Relaxed structures from a DFT study of Ag on In's site in ZnInGaO4 (R3m)

They can include metastable forms and reference structures, such as a clean host or a free molecule. Learned potentials proposed many of the starting structures, and made any amorphous part.

A periodic cell (AgGa25In24O100Zn25, charge -1, atomic moments summing to 0.9 μB), relaxed in r2SCAN:
175
Lattice="-8.2766 -4.7785 8.5883 0 9.557 8.5883 -8.2766 4.7785 -8.5883" pbc="T T T"
O -8.279 4.808 -6.084
Ga -8.274 6.73 -6.055
Ga -9.923 3.83 -6.044
Ga -6.636 3.835 -6.042
O -8.271 6.918 -4.181
O -9.974 3.779 -4.118
O -6.608 3.802 -4.103
In -9.912 7.648 -3.057
In -6.634 7.649 -3.05
In -13.235 1.915 -3.032
In -9.916 1.91 -3.017
In -6.639 1.912 -3.014
In -3.318 1.916 -3.033
In -11.56 4.778 -3.045
Ag -8.273 4.775 -3.012
In -4.99 4.785 -3.036
In -8.275 10.52 -3.034
O -11.599 2.867 -1.969
O -4.957 2.868 -1.971
O -9.954 5.767 -1.98
O -6.562 5.792 -1.962
O -8.276 8.637 -1.963
O -8.279 2.604 -1.889
Zn -0.002 0.018 0.011
Zn -8.274 2.846 0.005
Zn -14.885 2.877 -0.001
Zn -11.578 2.871 -0.008
Zn -4.971 2.87 -0.009
Zn -1.663 2.878 -0.002
Zn -9.912 5.726 -0.032
Zn -6.627 5.732 -0.023
Zn -8.275 8.601 -0.009
O -3.319 1.91 0.548
O -13.23 1.907 0.55
O -9.946 1.899 0.58
O -6.603 1.9 0.579
O -11.578 4.786 0.555
O -8.272 4.768 0.561
O -4.965 4.781 0.559
O -9.932 7.64 0.556
O -6.618 7.646 0.561
O -8.273 10.514 0.557
Ga -11.592 -0.955 2.532
Ga -8.276 -0.956 2.53
Ga -4.962 -0.955 2.53
O -13.244 0.002 2.507
O -9.932 -0.006 2.519
O -6.621 -0.005 2.517
O -3.314 0.005 2.5
Ga -13.234 1.916 2.523
Ga -9.933 1.909 2.531
Ga -6.616 1.909 2.531
Ga -3.315 1.915 2.521
O -14.863 2.889 2.46
O -11.58 2.876 2.509
O -8.274 2.863 2.514
O -4.968 2.874 2.514
O -1.686 2.889 2.465
Ga -14.888 4.787 2.526
Ga -11.58 4.783 2.524
Ga -8.274 4.775 2.524
Ga -4.966 4.781 2.525
Ga -1.66 4.788 2.525
O -13.231 5.744 2.501
O -9.925 5.731 2.514
O -6.621 5.732 2.51
O -3.316 5.745 2.503
Ga -9.929 7.64 2.523
Ga -6.621 7.643 2.524
Ga -13.238 7.651 2.525
Ga -3.312 7.651 2.526
O -11.582 8.601 2.507
O -8.276 8.591 2.496
O -4.966 8.605 2.511
Ga -11.579 10.514 2.531
Ga -8.275 10.508 2.527
Ga -4.972 10.518 2.533
O -9.928 11.464 2.488
O -6.623 11.473 2.5
O -11.591 -0.952 4.481
O -8.276 -0.954 4.482
O -4.966 -0.955 4.479
O -13.231 1.921 4.466
O -9.93 1.914 4.479
O -6.618 1.912 4.48
O -3.314 1.918 4.468
O -14.885 4.813 4.473
O -11.585 4.784 4.476
O -8.274 4.776 4.478
O -4.963 4.783 4.477
O -1.664 4.813 4.473
O -9.932 7.638 4.472
O -6.62 7.638 4.473
O -13.245 7.653 4.475
O -3.307 7.653 4.477
O -11.587 10.509 4.481
O -8.276 10.48 4.459
O -4.97 10.514 4.482
In -11.593 2.87 5.549
In -8.274 2.868 5.55
In -4.954 2.867 5.549
In -9.931 5.735 5.549
In -6.618 5.734 5.549
In -11.589 8.598 5.547
In -4.963 8.599 5.547
In -8.276 -2.862 5.56
In -9.936 0.002 5.552
In -6.614 0.001 5.554
In -13.241 5.743 5.553
In -3.308 5.74 5.554
In -14.899 8.608 5.558
In -8.277 8.599 5.553
In -1.653 8.608 5.559
O -9.932 -1.907 6.615
O -6.62 -1.908 6.617
O -11.583 0.96 6.608
O -8.274 0.958 6.61
O -4.958 0.957 6.607
O -13.24 3.837 6.606
O -9.93 3.824 6.611
O -6.618 3.823 6.611
O -3.305 3.829 6.605
O -14.895 6.704 6.618
O -11.587 6.687 6.614
O -8.275 6.681 6.614
O -4.963 6.686 6.614
O -1.655 6.703 6.619
O -9.951 9.515 6.612
O -6.603 9.515 6.612
O -13.246 9.556 6.614
O -3.308 9.558 6.614
Zn -11.594 0.963 8.573
Zn -8.274 0.964 8.578
Zn -4.953 0.962 8.573
Zn -13.248 3.825 8.571
Zn -9.933 3.827 8.578
Zn -6.619 3.827 8.578
Zn -3.302 3.823 8.571
Zn -14.899 6.7 8.587
Zn -11.589 6.692 8.581
Zn -8.276 6.694 8.58
Zn -4.963 6.691 8.581
Zn -1.651 6.695 8.588
Zn -13.244 9.555 8.584
Zn -9.932 9.56 8.574
Zn -6.622 9.559 8.575
Zn -3.311 9.555 8.584
O -8.275 -2.842 9.142
O -9.933 0.021 9.137
O -6.615 0.021 9.136
O -11.588 2.877 9.144
O -8.276 2.877 9.145
O -4.964 2.876 9.142
O -13.243 5.737 9.147
O -9.931 5.738 9.148
O -6.622 5.737 9.148
O -3.311 5.733 9.144
O -4.968 8.598 9.148
O -1.654 8.606 9.15
O -14.902 8.61 9.151
O -11.587 8.6 9.15
O -8.277 8.601 9.15
O -8.274 0.96 11.09
Ga -8.275 2.869 11.117
O -9.93 3.825 11.095
O -6.619 3.825 11.095
Ga -9.932 5.736 11.119
Ga -6.618 5.736 11.118
O -11.587 6.689 11.1
O -8.275 6.689 11.099
O -4.962 6.688 11.097
O -8.276 2.878 13.066
O -9.931 5.739 13.069
O -6.622 5.739 13.069
O -8.276 4.787 15.21

A periodic cell (AgGa25In24O100Zn25, charge +1, atomic moments summing to 0.9 μB), relaxed in r2SCAN:
175
Lattice="-8.2766 -4.7785 8.5883 0 9.557 8.5883 -8.2766 4.7785 -8.5883" pbc="T T T"
Ga -9.901 3.843 -6.1
Ga -6.652 3.844 -6.102
O -8.276 4.807 -6.125
Ga -8.275 6.711 -6.101
O -9.83 3.863 -4.08
O -6.724 3.867 -4.08
O -8.275 6.73 -4.145
In -9.921 7.662 -3.066
In -6.63 7.663 -3.067
In -8.276 10.524 -3.051
In -13.239 1.912 -3.049
In -9.927 1.895 -3.027
In -6.625 1.897 -3.029
In -3.315 1.914 -3.048
In -11.58 4.776 -3.05
Ag -8.275 4.775 -3.043
In -4.97 4.777 -3.049
O -11.568 2.879 -1.992
O -4.984 2.88 -1.992
O -9.825 5.687 -2.007
O -6.721 5.692 -2.007
O -8.275 8.603 -1.988
O -8.276 2.818 -1.945
Zn -11.588 2.862 -0.015
Zn -8.277 2.855 0.017
Zn -4.963 2.864 -0.014
Zn -9.906 5.72 -0.005
Zn -6.642 5.723 -0.008
Zn -8.277 8.61 -0.017
O -11.57 4.781 0.534
O -4.981 4.782 0.535
O -9.926 7.631 0.536
O -6.627 7.632 0.537
O -13.242 1.905 0.553
O -9.938 1.905 0.555
O -6.614 1.908 0.555
O -3.31 1.905 0.555
O -8.274 4.763 0.562
O -8.277 10.521 0.563
Ga -11.596 -0.959 2.524
Ga -8.275 -0.956 2.525
Ga -4.957 -0.959 2.524
O -13.273 -0.011 2.54
O -9.939 -0.003 2.508
O -6.612 -0.004 2.513
O -3.28 -0.011 2.54
Ga -13.247 1.91 2.524
Ga -9.936 1.906 2.53
Ga -6.615 1.907 2.529
Ga -3.304 1.91 2.525
O -14.893 2.874 2.501
O -11.594 2.865 2.506
O -8.276 2.858 2.503
O -4.956 2.865 2.505
O -1.656 2.873 2.503
Ga -14.894 4.788 2.514
Ga -11.584 4.778 2.523
Ga -8.274 4.772 2.535
Ga -4.966 4.779 2.524
Ga -1.657 4.788 2.514
O -13.233 5.735 2.493
O -9.928 5.731 2.496
O -6.621 5.732 2.499
O -3.317 5.735 2.494
Ga -13.237 7.65 2.52
Ga -9.929 7.644 2.523
Ga -6.623 7.644 2.523
Ga -3.314 7.649 2.52
O -11.576 8.607 2.501
O -8.276 8.607 2.497
O -4.975 8.607 2.502
Ga -11.581 10.52 2.524
Ga -8.276 10.52 2.531
Ga -4.971 10.52 2.524
O -9.926 11.502 2.532
O -6.626 11.503 2.534
O -11.607 -0.95 4.473
O -4.945 -0.952 4.474
O -8.277 -0.946 4.475
O -13.262 1.903 4.483
O -9.94 1.912 4.48
O -6.612 1.912 4.48
O -3.288 1.901 4.485
O -14.897 4.79 4.464
O -11.591 4.777 4.475
O -8.276 4.776 4.478
O -4.961 4.775 4.476
O -1.654 4.789 4.464
O -13.237 7.648 4.469
O -9.93 7.642 4.474
O -6.623 7.642 4.474
O -3.316 7.647 4.47
O -11.572 10.523 4.475
O -8.277 10.512 4.48
O -4.981 10.524 4.475
In -8.276 -2.86 5.537
In -9.938 0.003 5.548
In -6.613 0.002 5.547
In -13.243 5.737 5.545
In -3.309 5.736 5.547
In -14.895 8.605 5.535
In -11.586 8.599 5.544
In -4.967 8.599 5.544
In -1.658 8.604 5.536
In -11.592 2.87 5.552
In -8.277 2.866 5.553
In -4.958 2.868 5.552
In -9.934 5.732 5.554
In -6.619 5.732 5.554
In -8.277 8.591 5.553
O -9.941 -1.908 6.597
O -6.611 -1.908 6.597
O -11.617 0.955 6.61
O -8.275 0.952 6.605
O -4.934 0.954 6.609
O -13.262 3.809 6.606
O -9.937 3.82 6.609
O -6.615 3.818 6.609
O -3.288 3.807 6.606
O -14.899 6.693 6.599
O -11.593 6.689 6.61
O -8.276 6.685 6.611
O -4.96 6.688 6.61
O -1.653 6.693 6.6
O -13.239 9.563 6.596
O -9.931 9.55 6.616
O -6.623 9.552 6.615
O -3.315 9.564 6.597
Zn -9.938 -1.905 8.563
Zn -6.613 -1.905 8.562
Zn -11.588 0.963 8.579
Zn -8.276 0.96 8.574
Zn -4.963 0.963 8.579
Zn -13.245 3.829 8.577
Zn -9.932 3.828 8.579
Zn -6.621 3.828 8.579
Zn -3.307 3.828 8.577
Zn -14.902 6.694 8.563
Zn -11.593 6.691 8.579
Zn -8.277 6.689 8.58
Zn -4.96 6.692 8.579
Zn -1.652 6.694 8.564
Zn -9.936 9.545 8.586
Zn -6.617 9.548 8.584
Zn -13.245 9.557 8.561
Zn -3.309 9.557 8.562
O -8.276 -2.849 9.116
O -9.935 0.004 9.134
O -6.616 0.003 9.133
O -11.593 2.874 9.139
O -8.276 2.871 9.138
O -4.96 2.874 9.138
O -13.258 5.741 9.146
O -9.937 5.74 9.142
O -6.616 5.74 9.142
O -3.296 5.74 9.145
O -14.903 8.607 9.119
O -11.603 8.605 9.15
O -8.275 8.603 9.147
O -4.952 8.606 9.149
O -1.651 8.607 9.12
O -8.275 0.957 11.084
Ga -8.276 2.87 11.106
O -9.934 3.823 11.091
O -6.617 3.823 11.09
Ga -9.932 5.735 11.11
Ga -6.62 5.735 11.109
O -11.592 6.69 11.095
O -8.275 6.691 11.095
O -4.959 6.689 11.096
O -8.277 2.873 13.055
O -9.936 5.74 13.059
O -6.618 5.74 13.058
O -8.277 4.785 15.177
Zn -8.277 4.794 17.137

A periodic cell (AgGa9In8O36Zn9, net moment 2 μB), relaxed in HSE06:
63
Lattice="-4.966 -8.6013 0 4.966 -8.6013 0 -1.6553 -4.7785 8.5883" pbc="T T T"
O 0.004 -15.284 0.552
O -1.654 -12.424 0.557
O 1.654 -12.427 0.566
O -3.304 -9.562 0.553
O 0.001 -9.56 0.555
O 3.307 -9.562 0.551
O -1.66 -6.688 0.556
O 1.657 -6.691 0.558
O 0.001 -3.821 0.556
O 0.004 -17.204 2.479
Ga 0.005 -15.298 2.522
O -1.648 -14.339 2.517
O 1.657 -14.34 2.527
Ga -1.651 -12.425 2.521
Ga 1.657 -12.426 2.53
O -3.307 -11.468 2.522
O 0.004 -11.47 2.516
O 3.315 -11.467 2.511
Ga -3.311 -9.555 2.52
Ga 0.003 -9.559 2.521
Ga 3.319 -9.556 2.521
O -1.653 -8.603 2.514
O 1.662 -8.605 2.517
Ga -1.653 -6.691 2.525
Ga 1.659 -6.691 2.523
O 0.003 -5.736 2.508
Ga 0.004 -3.824 2.523
O -1.655 -18.161 4.476
O -3.311 -15.291 4.474
O 0 -15.292 4.48
O -4.966 -12.427 4.474
O -1.651 -12.425 4.473
O 1.659 -12.423 4.477
O -3.303 -9.559 4.478
O 0.002 -9.561 4.474
O -1.651 -6.691 4.477
In -1.651 -14.336 5.542
In 1.655 -14.338 5.546
In -3.308 -11.467 5.539
In 3.313 -11.466 5.548
In -1.656 -8.603 5.545
In 1.66 -8.604 5.539
Ag 0.001 -17.203 5.556
In 0.002 -11.471 5.551
In -0.001 -5.732 5.551
O -1.668 -16.239 6.599
O -3.309 -13.377 6.595
O 0 -13.381 6.597
O -4.961 -10.522 6.599
O -1.655 -10.512 6.598
O 1.656 -10.509 6.596
O -3.3 -7.642 6.603
O 0.001 -7.647 6.594
O -1.658 -4.776 6.6
Zn 0.001 -19.104 8.57
Zn -1.648 -16.252 8.574
Zn 1.647 -16.253 8.581
Zn -3.31 -13.379 8.573
Zn 0 -13.382 8.573
Zn -1.656 -10.514 8.576
Zn 1.656 -10.513 8.573
Zn 0.001 -7.647 8.57
Zn -1.654 -4.779 8.581

A periodic cell (AgGa9In8O36Zn9, charge -1, net moment 1 μB), relaxed in HSE06:
63
Lattice="-4.966 -8.6013 0 4.966 -8.6013 0 -1.6553 -4.7785 8.5883" pbc="T T T"
Zn -3.3 -5.747 0.009
O -1.65 -12.394 0.544
O 1.657 -12.415 0.545
O 1.651 -6.693 0.543
O 0.01 -3.823 0.543
O -0.023 -15.282 0.573
O 0 -9.565 0.557
O -3.319 -9.541 0.559
O 3.313 -9.545 0.568
O -1.62 -6.717 0.556
O 1.699 -14.322 2.44
O 0 -17.175 2.516
Ga -0.001 -15.25 2.525
O -1.691 -14.304 2.461
Ga -1.661 -12.404 2.522
Ga 1.673 -12.418 2.522
O -3.315 -11.451 2.489
O 0.009 -11.472 2.517
O 3.327 -11.467 2.472
Ga 0.001 -9.561 2.523
Ga -3.327 -9.54 2.546
Ga 3.322 -9.548 2.543
O -1.656 -8.613 2.513
O 1.653 -8.599 2.496
Ga -1.638 -6.697 2.513
Ga 1.652 -6.687 2.51
O 0.009 -5.733 2.489
Ga 0.007 -3.823 2.515
O 0.011 -15.051 4.39
O -4.961 -12.45 4.448
O -1.693 -18.203 4.467
O -3.31 -15.297 4.452
O -1.672 -12.393 4.47
O 1.679 -12.405 4.468
O -3.304 -9.575 4.491
O 0 -9.551 4.472
O -1.643 -6.692 4.453
In -1.635 -14.335 5.51
In 1.646 -14.336 5.529
In 0.004 -11.465 5.532
In -1.67 -8.597 5.542
In 1.676 -8.604 5.53
In 0.003 -5.738 5.532
Ag 0.006 -17.207 5.564
In -3.328 -11.471 5.568
In 3.329 -11.469 5.567
O -1.665 -16.222 6.577
O -3.29 -13.421 6.585
O -0.002 -13.351 6.608
O -1.646 -10.507 6.597
O 1.644 -10.506 6.607
O -3.256 -7.596 6.608
O 0.009 -7.646 6.587
O -1.666 -4.808 6.593
O -4.967 -10.779 6.692
Zn -1.639 -16.248 8.539
Zn 1.657 -16.235 8.565
Zn -3.312 -13.391 8.555
Zn 0.001 -13.381 8.573
Zn 3.305 -13.361 8.569
Zn -1.651 -10.512 8.563
Zn 1.646 -10.494 8.581
Zn -0.002 -7.625 8.564

A periodic cell (AgGa9In8O36Zn9, charge -2), relaxed in HSE06:
63
Lattice="-4.966 -8.6013 0 4.966 -8.6013 0 -1.6553 -4.7785 8.5883" pbc="T T T"
Zn -1.653 -14.337 -0.001
Zn 1.657 -8.603 0
Zn -3.316 -5.75 0.001
Zn -1.646 -2.857 0.002
O 1.643 -12.419 0.544
O -1.634 -6.7 0.546
O 1.654 -6.689 0.544
O 0.02 -3.838 0.546
O -0.017 -15.306 0.592
O -1.657 -12.429 0.571
O -3.312 -9.558 0.562
O 0.002 -9.554 0.571
O 3.314 -9.535 0.592
O 1.683 -14.332 2.446
O 3.322 -11.495 2.444
O 0.012 -17.209 2.542
O -1.677 -14.333 2.472
Ga -1.66 -12.428 2.537
Ga 1.663 -12.428 2.527
O -3.313 -11.487 2.466
O 0.004 -11.47 2.514
Ga 0.002 -9.55 2.537
O -1.64 -8.589 2.464
O 1.642 -8.582 2.47
Ga -1.641 -6.69 2.508
Ga 1.649 -6.686 2.513
O 0.005 -5.737 2.468
Ga 0.008 -3.835 2.508
Ga 0.002 -15.288 2.561
Ga -3.298 -9.564 2.556
Ga 3.308 -9.56 2.56
O -3.331 -15.279 4.439
O 0.008 -15.085 4.425
O -4.967 -12.448 4.435
O -3.128 -9.662 4.427
O 3.132 -9.668 4.422
O -1.635 -6.677 4.436
O -1.657 -12.428 4.474
O 1.664 -12.429 4.468
O 0.002 -9.553 4.474
In -1.647 -14.351 5.541
In 1.651 -14.35 5.55
In -3.326 -11.452 5.547
In 0.003 -11.47 5.535
In 3.322 -11.456 5.549
In -1.676 -8.595 5.548
In 1.674 -8.599 5.541
In 0 -5.733 5.545
Ag 0.005 -17.204 5.723
O -3.311 -13.377 6.586
O 0 -13.354 6.624
O -1.633 -10.524 6.609
O 1.634 -10.523 6.624
O 0 -7.645 6.585
O -1.656 -4.776 6.595
O -1.895 -16.107 6.673
O -4.972 -10.784 6.686
O -3.072 -7.5 6.689
Zn -1.665 -16.241 8.567
Zn -3.309 -13.386 8.556
Zn -1.65 -10.516 8.562
Zn 0.006 -7.646 8.555
Zn -1.656 -4.779 8.57

A periodic cell (AgGa9In8O36Zn9, net moment 2 μB), relaxed in DD-RSH-CAM:
63
Lattice="-4.966 -8.6013 0 4.966 -8.6013 0 -1.6553 -4.7785 8.5883" pbc="T T T"
O 0.003 -15.285 0.563
O -1.654 -12.424 0.568
O 1.655 -12.428 0.576
O -3.305 -9.562 0.565
O 0.001 -9.56 0.566
O 3.307 -9.561 0.563
O -1.659 -6.689 0.567
O 1.657 -6.691 0.569
O 0.001 -3.821 0.567
O 0.004 -17.204 2.479
Ga 0.005 -15.298 2.527
O -1.648 -14.34 2.517
O 1.657 -14.34 2.526
Ga -1.651 -12.425 2.526
Ga 1.658 -12.426 2.534
O -3.307 -11.468 2.521
O 0.004 -11.47 2.515
O 3.316 -11.468 2.511
Ga -3.312 -9.555 2.525
Ga 0.003 -9.559 2.526
Ga 3.319 -9.556 2.526
O -1.653 -8.603 2.513
O 1.661 -8.605 2.516
Ga -1.653 -6.692 2.529
Ga 1.659 -6.691 2.528
O 0.003 -5.736 2.508
Ga 0.004 -3.824 2.528
O -1.655 -18.16 4.477
O -3.31 -15.292 4.475
O 0 -15.294 4.481
O -4.966 -12.426 4.475
O -1.651 -12.425 4.474
O 1.659 -12.422 4.476
O -3.305 -9.558 4.48
O 0.002 -9.561 4.474
O -1.652 -6.691 4.478
Ag 0.001 -17.202 5.549
In -1.651 -14.335 5.532
In 1.654 -14.336 5.535
In -3.308 -11.467 5.53
In 0.002 -11.471 5.542
In 3.312 -11.466 5.538
In -1.655 -8.603 5.534
In 1.659 -8.604 5.53
In -0.001 -5.732 5.542
O -1.666 -16.24 6.588
O -3.309 -13.378 6.584
O 0 -13.382 6.586
O -4.962 -10.519 6.587
O -1.656 -10.511 6.586
O 1.656 -10.51 6.585
O -3.303 -7.643 6.591
O 0.001 -7.647 6.584
O -1.658 -4.776 6.588
Zn 0.001 -19.105 8.576
Zn -1.647 -16.252 8.581
Zn 1.648 -16.252 8.586
Zn -3.31 -13.379 8.577
Zn 0 -13.381 8.577
Zn -1.656 -10.514 8.58
Zn 1.656 -10.513 8.577
Zn 0.002 -7.647 8.574
Zn -1.654 -4.779 8.585

A periodic cell (AgGa9In8O36Zn9, charge -1, net moment 1 μB), relaxed in DD-RSH-CAM:
63
Lattice="-4.966 -8.6013 0 4.966 -8.6013 0 -1.6553 -4.7785 8.5883" pbc="T T T"
Zn -3.301 -5.752 0.013
O -0.022 -15.284 0.583
O -1.648 -12.396 0.553
O 1.656 -12.416 0.551
O 0.001 -9.566 0.567
O -3.317 -9.544 0.57
O 3.312 -9.545 0.579
O -1.621 -6.716 0.565
O 1.652 -6.692 0.553
O 0.01 -3.825 0.552
O 1.696 -14.321 2.442
O 0 -17.177 2.518
Ga -0.001 -15.252 2.527
O -1.688 -14.305 2.463
Ga -1.662 -12.403 2.522
Ga 1.673 -12.417 2.52
O -3.316 -11.451 2.491
O 0.008 -11.471 2.517
O 3.328 -11.468 2.471
Ga 0.001 -9.56 2.525
Ga 3.319 -9.55 2.545
Ga -3.324 -9.541 2.55
O -1.656 -8.61 2.515
O 1.653 -8.598 2.498
Ga -1.639 -6.696 2.514
Ga 1.652 -6.686 2.511
O 0.008 -5.734 2.491
Ga 0.007 -3.825 2.515
O -3.308 -15.296 4.449
O 0.011 -15.048 4.39
O -4.961 -12.45 4.445
O -1.644 -6.692 4.449
O -1.696 -18.206 4.465
O -1.668 -12.394 4.464
O 1.674 -12.404 4.462
O -3.306 -9.574 4.491
O 0 -9.552 4.47
In -1.64 -14.328 5.511
In 1.653 -14.329 5.53
In 0.002 -11.463 5.532
In -1.669 -8.595 5.54
In 1.675 -8.603 5.526
In 0.002 -5.739 5.53
Ag 0.006 -17.207 5.557
In -3.325 -11.475 5.563
In 3.326 -11.475 5.562
O -1.661 -16.222 6.563
O -3.296 -13.419 6.576
O -0.001 -13.352 6.598
O -1.65 -10.504 6.587
O 1.645 -10.506 6.596
O -3.256 -7.593 6.597
O 0.011 -7.646 6.577
O -1.663 -4.805 6.585
O -4.967 -10.777 6.68
Zn -1.641 -16.246 8.539
Zn 1.659 -16.234 8.568
Zn -3.311 -13.391 8.56
Zn 0.001 -13.38 8.577
Zn 3.306 -13.364 8.575
Zn -1.65 -10.513 8.567
Zn 1.647 -10.496 8.585
Zn 0 -7.627 8.567

A periodic cell (AgGa9In8O36Zn9, charge -2), relaxed in DD-RSH-CAM:
63
Lattice="-4.966 -8.6013 0 4.966 -8.6013 0 -1.6553 -4.7785 8.5883" pbc="T T T"
Zn -1.654 -14.338 0.006
Zn 1.657 -8.601 0.007
Zn -3.315 -5.755 0.004
Zn -1.64 -2.854 0.006
O 1.644 -12.418 0.549
O -0.017 -15.306 0.601
O -1.658 -12.429 0.581
O -3.312 -9.557 0.572
O 0.002 -9.553 0.581
O 3.315 -9.535 0.602
O -1.632 -6.7 0.556
O 1.654 -6.689 0.556
O 0.021 -3.838 0.556
O 1.685 -14.331 2.444
O 3.322 -11.497 2.442
O 0.011 -17.209 2.545
O -1.679 -14.332 2.471
Ga -1.66 -12.428 2.541
Ga 1.663 -12.428 2.527
O -3.313 -11.488 2.466
O 0.004 -11.47 2.511
Ga 0.001 -9.55 2.541
O -1.639 -8.589 2.465
O 1.64 -8.581 2.47
Ga -1.64 -6.69 2.511
Ga 1.648 -6.685 2.517
O 0.005 -5.737 2.467
Ga 0.008 -3.835 2.511
Ga 0.001 -15.284 2.562
Ga -3.296 -9.565 2.559
Ga 3.305 -9.561 2.561
O -3.332 -15.279 4.437
O 0.007 -15.066 4.418
O -4.966 -12.449 4.433
O -3.113 -9.671 4.423
O 3.117 -9.677 4.417
O -1.634 -6.678 4.433
O -1.656 -12.428 4.474
O 1.664 -12.429 4.466
O 0.002 -9.554 4.474
In -1.648 -14.35 5.538
In 1.652 -14.349 5.545
In -3.325 -11.455 5.544
In 0.004 -11.471 5.532
In 3.321 -11.458 5.545
In -1.674 -8.595 5.545
In 1.673 -8.599 5.537
In 0 -5.733 5.537
Ag 0.005 -17.204 5.698
O -3.312 -13.379 6.577
O 0 -13.353 6.619
O -1.631 -10.525 6.605
O 1.633 -10.524 6.618
O 0 -7.643 6.576
O -1.656 -4.777 6.584
O -1.9 -16.105 6.667
O -4.972 -10.793 6.68
O -3.067 -7.497 6.683
Zn -1.671 -16.238 8.571
Zn -3.309 -13.385 8.56
Zn -1.649 -10.516 8.568
Zn 0.006 -7.645 8.559
Zn -1.655 -4.779 8.573

A periodic cell (AgGa9In8O36Zn9, charge +2), relaxed in HSE06:
63
Lattice="-4.966 -8.6013 0 4.966 -8.6013 0 -1.6553 -4.7785 8.5883" pbc="T T T"
Zn 0.021 -11.493 0.049
Zn -0.005 -5.744 0.001
O 0.011 -15.282 0.49
O -3.303 -9.574 0.512
O 3.298 -9.59 0.491
O -1.66 -12.444 0.552
O 1.675 -12.448 0.602
O 0.005 -9.562 0.55
O -1.674 -6.694 0.574
O 1.663 -6.707 0.567
O -0.015 -3.823 0.575
O -0.003 -17.212 2.416
Ga 0 -15.327 2.436
Ga -3.33 -9.557 2.447
Ga 3.331 -9.556 2.437
Ga -1.65 -12.434 2.518
Ga 1.65 -12.433 2.549
O -0.001 -11.479 2.485
Ga 0.001 -9.574 2.518
Ga -1.665 -6.708 2.544
Ga 1.668 -6.709 2.533
O 0.003 -5.747 2.542
Ga 0.001 -3.823 2.545
O -1.618 -14.364 2.565
O 1.62 -14.369 2.587
O -3.307 -11.448 2.561
O 3.311 -11.438 2.586
O -1.681 -8.632 2.559
O 1.688 -8.636 2.565
O -1.508 -18.077 4.529
O -0.007 -15.478 4.531
O -3.295 -15.312 4.507
O -4.96 -12.417 4.51
O -1.65 -12.43 4.471
O 1.645 -12.43 4.479
O -0.003 -9.576 4.47
O -3.453 -9.485 4.528
O -1.67 -6.717 4.51
In -1.658 -14.338 5.519
In 1.656 -14.34 5.515
In -3.298 -11.485 5.523
In -0.005 -11.476 5.544
In 3.304 -11.483 5.515
In -1.643 -8.621 5.524
In 1.645 -8.615 5.518
Ag -0.004 -17.213 5.553
In -0.001 -5.746 5.552
O -1.519 -16.338 6.571
O -3.301 -13.383 6.59
O -0.004 -13.415 6.553
O -1.68 -10.51 6.583
O 1.675 -10.507 6.553
O -4.96 -10.366 6.558
O -3.444 -7.742 6.56
O -0.001 -7.669 6.591
O -1.665 -4.784 6.573
Zn -0.01 -13.387 8.535
Zn 1.645 -10.519 8.536
Zn -1.653 -4.792 8.537
Zn -3.305 -13.382 8.566
Zn -4.955 -10.495 8.581
Zn -3.329 -7.683 8.583
Zn -0.005 -7.667 8.566

A periodic cell (AgGa9In8O36Zn9, charge +1, net moment 1 μB), relaxed in HSE06:
63
Lattice="-4.966 -8.6013 0 4.966 -8.6013 0 -1.6553 -4.7785 8.5883" pbc="T T T"
Zn -3.296 -5.725 0.056
O -0.012 -15.28 0.537
O -1.653 -12.399 0.535
O 3.309 -9.57 0.515
O -3.307 -9.549 0.533
O 1.674 -12.408 0.576
O 0.008 -9.557 0.559
O -1.633 -6.715 0.568
O 1.653 -6.696 0.558
O -0.012 -3.812 0.564
O 0.001 -17.186 2.461
Ga -0.001 -15.275 2.497
O -1.66 -14.314 2.5
O 1.669 -14.327 2.474
Ga -1.656 -12.402 2.513
Ga 1.666 -12.408 2.537
O 0.005 -11.469 2.502
O -3.312 -11.433 2.535
Ga 0.008 -9.565 2.52
Ga -3.335 -9.538 2.482
Ga 3.341 -9.54 2.475
Ga -1.649 -6.697 2.533
Ga 1.664 -6.69 2.522
O 0.008 -5.731 2.536
Ga 0.003 -3.81 2.539
O 3.321 -11.428 2.559
O -1.674 -8.625 2.574
O 1.689 -8.62 2.551
O 0.007 -15.257 4.439
O -1.526 -18.102 4.539
O -3.29 -15.304 4.488
O -4.959 -12.424 4.495
O -1.658 -12.398 4.469
O 1.663 -12.412 4.476
O 0.011 -9.559 4.473
O -3.436 -9.509 4.538
O -1.673 -6.695 4.489
In -1.638 -14.319 5.496
In 1.644 -14.323 5.521
In 0.003 -11.464 5.539
In -1.654 -8.606 5.509
In 1.662 -8.602 5.527
In 0.003 -5.74 5.532
Ag 0.003 -17.213 5.553
In -3.307 -11.482 5.556
In 3.318 -11.478 5.553
O -1.532 -16.294 6.55
O -3.42 -7.703 6.546
O -3.292 -13.403 6.585
O -0.004 -13.377 6.578
O -4.958 -10.56 6.648
O -1.665 -10.493 6.581
O 1.668 -10.497 6.575
O -0.005 -7.653 6.581
O -1.665 -4.795 6.584
Zn -1.626 -16.254 8.584
Zn 1.642 -16.257 8.558
Zn -3.301 -13.388 8.554
Zn -0.003 -13.376 8.55
Zn 3.311 -13.366 8.551
Zn -1.655 -10.509 8.571
Zn 1.646 -10.496 8.567
Zn -0.009 -7.638 8.559
